Relaxed structures: Li

A uniaxial stress strained pure Li along [001]. Positive strain is tensile. The atoms and the rest of the lattice relaxed, so that the only stress is the imposed one.

Li (Im-3m), relaxed in rev-vdW-DF2 (VASP):
{"group": "Im-3m", "cell": {"a": 3.427}, "sites": [["Li", "2a", 0, 0, 0]]}

Li (Im-3m), relaxed in OFR2 (VASP):
{"group": "Im-3m", "cell": {"a": 3.409}, "sites": [["Li", "2a", 0, 0, 0]]}

Li (Im-3m), relaxed in HISS (our DFT code):
{"group": "Im-3m", "cell": {"a": 3.495}, "sites": [["Li", "2a", 0, 0, 0]]}

Li (Im-3m), -2.4% uniaxial strain along [001], relaxed in r2SCAN (our DFT code):
{"group": "I4/mmm", "cell": {"a": 3.524, "c": 3.394}, "sites": [["Li", "2a", 0, 0, 0]]}

Li (Im-3m), -2.4% uniaxial strain along [001], relaxed in PBEsol (our DFT code):
{"group": "I4/mmm", "cell": {"a": 3.479, "c": 3.352}, "sites": [["Li", "2a", 0, 0, 0]]}

Li (Im-3m), -2.4% uniaxial strain along [001], relaxed in rev-vdW-DF2 (VASP):
{"group": "I4/mmm", "cell": {"a": 3.472, "c": 3.344}, "sites": [["Li", "2a", 0, 0, 0]]}

Li (Im-3m), -2.4% uniaxial strain along [001], relaxed in OFR2 (VASP):
{"group": "I4/mmm", "cell": {"a": 3.431, "c": 3.328}, "sites": [["Li", "2a", 0, 0, 0]]}

Li (Im-3m), -2.4% uniaxial strain along [001], relaxed in HISS (our DFT code):
{"group": "I4/mmm", "cell": {"a": 3.537, "c": 3.411}, "sites": [["Li", "2a", 0, 0, 0]]}

Li (Im-3m), -2.4% uniaxial strain along [001], relaxed in HSE06 (our DFT code):
{"group": "I4/mmm", "cell": {"a": 3.504, "c": 3.378}, "sites": [["Li", "2a", 0, 0, 0]]}

Li (Im-3m), -1.2% uniaxial strain along [001], relaxed in r2SCAN (our DFT code):
{"group": "I4/mmm", "cell": {"a": 3.5, "c": 3.436}, "sites": [["Li", "2a", 0, 0, 0]]}

Li (Im-3m), -1.2% uniaxial strain along [001], relaxed in PBEsol (our DFT code):
{"group": "I4/mmm", "cell": {"a": 3.457, "c": 3.393}, "sites": [["Li", "2a", 0, 0, 0]]}

Li (Im-3m), -1.2% uniaxial strain along [001], relaxed in rev-vdW-DF2 (VASP):
{"group": "I4/mmm", "cell": {"a": 3.449, "c": 3.385}, "sites": [["Li", "2a", 0, 0, 0]]}

Li (Im-3m), -1.2% uniaxial strain along [001], relaxed in OFR2 (VASP):
{"group": "I4/mmm", "cell": {"a": 3.42, "c": 3.369}, "sites": [["Li", "2a", 0, 0, 0]]}

Li (Im-3m), -1.2% uniaxial strain along [001], relaxed in HISS (our DFT code):
{"group": "I4/mmm", "cell": {"a": 3.518, "c": 3.453}, "sites": [["Li", "2a", 0, 0, 0]]}

Li (Im-3m), -1.2% uniaxial strain along [001], relaxed in HSE06 (our DFT code):
{"group": "I4/mmm", "cell": {"a": 3.485, "c": 3.42}, "sites": [["Li", "2a", 0, 0, 0]]}

Li (Im-3m), +1.2% uniaxial strain along [001], relaxed in r2SCAN (our DFT code):
{"group": "I4/mmm", "cell": {"a": 3.455, "c": 3.519}, "sites": [["Li", "2a", 0, 0, 0]]}

Li (Im-3m), +1.2% uniaxial strain along [001], relaxed in PBEsol (our DFT code):
{"group": "I4/mmm", "cell": {"a": 3.412, "c": 3.475}, "sites": [["Li", "2a", 0, 0, 0]]}

Li (Im-3m), +1.2% uniaxial strain along [001], relaxed in rev-vdW-DF2 (VASP):
{"group": "I4/mmm", "cell": {"a": 3.404, "c": 3.468}, "sites": [["Li", "2a", 0, 0, 0]]}

Li (Im-3m), +1.2% uniaxial strain along [001], relaxed in HISS (our DFT code):
{"group": "I4/mmm", "cell": {"a": 3.473, "c": 3.536}, "sites": [["Li", "2a", 0, 0, 0]]}

Li (Im-3m), +1.2% uniaxial strain along [001], relaxed in HSE06 (our DFT code):
{"group": "I4/mmm", "cell": {"a": 3.439, "c": 3.503}, "sites": [["Li", "2a", 0, 0, 0]]}

Li (Im-3m), +2.4% uniaxial strain along [001], relaxed in r2SCAN (our DFT code):
{"group": "I4/mmm", "cell": {"a": 3.436, "c": 3.561}, "sites": [["Li", "2a", 0, 0, 0]]}

Li (Im-3m), +2.4% uniaxial strain along [001], relaxed in PBEsol (our DFT code):
{"group": "I4/mmm", "cell": {"a": 3.392, "c": 3.517}, "sites": [["Li", "2a", 0, 0, 0]]}

Li (Im-3m), +2.4% uniaxial strain along [001], relaxed in rev-vdW-DF2 (VASP):
{"group": "I4/mmm", "cell": {"a": 3.384, "c": 3.509}, "sites": [["Li", "2a", 0, 0, 0]]}

Li (Im-3m), +2.4% uniaxial strain along [001], relaxed in HISS (our DFT code):
{"group": "I4/mmm", "cell": {"a": 3.455, "c": 3.578}, "sites": [["Li", "2a", 0, 0, 0]]}

Li (Im-3m), +2.4% uniaxial strain along [001], relaxed in HSE06 (our DFT code):
{"group": "I4/mmm", "cell": {"a": 3.422, "c": 3.545}, "sites": [["Li", "2a", 0, 0, 0]]}

Li (Im-3m), +2.4% uniaxial strain along [001], other dimensions held, relaxed in r2SCAN (our DFT code):
{"group": "I4/mmm", "cell": {"a": 3.477, "c": 3.561}, "sites": [["Li", "2a", 0, 0, 0]]}

Li (Im-3m), +2.4% uniaxial strain along [001], other dimensions held, relaxed in PBEsol (our DFT code):
{"group": "I4/mmm", "cell": {"a": 3.434, "c": 3.517}, "sites": [["Li", "2a", 0, 0, 0]]}

Li (Im-3m), +2.4% uniaxial strain along [001], other dimensions held, relaxed in rev-vdW-DF2 (VASP):
{"group": "I4/mmm", "cell": {"a": 3.426, "c": 3.509}, "sites": [["Li", "2a", 0, 0, 0]]}

Li (Im-3m), +2.4% uniaxial strain along [001], other dimensions held, relaxed in OFR2 (VASP):
{"group": "I4/mmm", "cell": {"a": 3.409, "c": 3.491}, "sites": [["Li", "2a", 0, 0, 0]]}

Li (Im-3m), +2.4% uniaxial strain along [001], other dimensions held, relaxed in HISS (our DFT code):
{"group": "I4/mmm", "cell": {"a": 3.495, "c": 3.578}, "sites": [["Li", "2a", 0, 0, 0]]}

Li (Im-3m), +2.4% uniaxial strain along [001], other dimensions held, relaxed in HSE06 (our DFT code):
{"group": "I4/mmm", "cell": {"a": 3.461, "c": 3.545}, "sites": [["Li", "2a", 0, 0, 0]]}
